Relaxed structures: Mo3Si

In Mo3Si, every Si atom was replaced by Ga or Ge. Each began in the structure of Mo3Si, and the atoms and the lattice relaxed within its symmetry.

Mo3Ge (Pm-3n), held on the lattice of Mo3Si, relaxed in PBEsol (VASP):
{"group": "Pm-3n", "cell": {"a": 4.863}, "sites": [["Ge", "2a", 0, 0, 0], ["Mo", "6c", 0, 0.5, 0.25]]}

Mo3Ge (Pm-3n), held on the lattice of Mo3Si, relaxed in LDA (Quantum ESPRESSO):
{"group": "Pm-3n", "cell": {"a": 4.832}, "sites": [["Ge", "2a", 0, 0, 0], ["Mo", "6c", 0, 0.5, 0.25]]}
